Na2InAgH4O4 (I-42m)

Na2InAgH4O4 was modelled from NaLiH2O2 (C2; itself made from LiOH by substitution) by replacing Li by In, then replacing 50% of the In by Ag in an ordered pattern.

We optimised the atoms and lattice with plane-wave PBE in Quantum ESPRESSO, keeping the symmetry. We then ran r2SCAN (VASP) on the result. For comparison we relaxed it with the machine-learned potential MACE-MPA-0.

Computing times, on virtual CPUs of a shared server
Method | k-points | One run
PBE (Quantum ESPRESSO) | 7×7×7 | 2.1 min on 4 CPUs
r2SCAN (VASP) | 7×7×7 | not given
MACE-MPA-0 | n/a | under 1 s on 1 CPU
One run is the wall time to compute the 12-atom cell from scratch, at fixed geometry with those k-points, plus any analysis of its bands, orbitals and charges, which differs between methods.

A machine-learned potential finds that this structure, once disturbed, distorts and gains at least 99 meV per atom.

data_Na2InAgH4O4
_symmetry_space_group_name_H-M 'I-42m'
_symmetry_Int_Tables_number 121
_cell_length_a 6.798
_cell_length_b 6.798
_cell_length_c 6.497
_cell_angle_alpha 90
_cell_angle_beta 90
_cell_angle_gamma 90
loop_
_atom_site_label
_atom_site_fract_x
_atom_site_fract_y
_atom_site_fract_z
H1 0.2508 0.2508 0.2567
Ag1 0 0 0.5
In1 0 0 0
O1 0.2436 0.2436 0.4082
Na1 0 0.5 0

Na has 4 O at 2.48 Å; In has 4 O at 2.54 Å; Ag has 4 O at 2.42 Å.

Property | Method and value
Band gap (eV) | PBE gives 0.64, r2SCAN gives 0.75
Formation energy (eV/atom) | PBE gives −0.925, MACE-MPA-0 gives −1.059
Volume per atom (Å³) | PBE gives 12.51, MACE-MPA-0 gives 13.47
Harmonic-mean electron mass (m_e) | PBE gives 0.604, r2SCAN gives 0.649
Harmonic-mean hole mass (m_e) | PBE gives 0.25, r2SCAN gives 0.26

In PBE the gap is indirect; the valence edge is mainly In s and O p. Local-orbital LDA in the program CP2K disagrees on the band gap, giving 0.00 eV.

At 0 K, MACE-MPA-0 finds it unstable, with imaginary vibration at the zone centre (down to 74i cm⁻¹).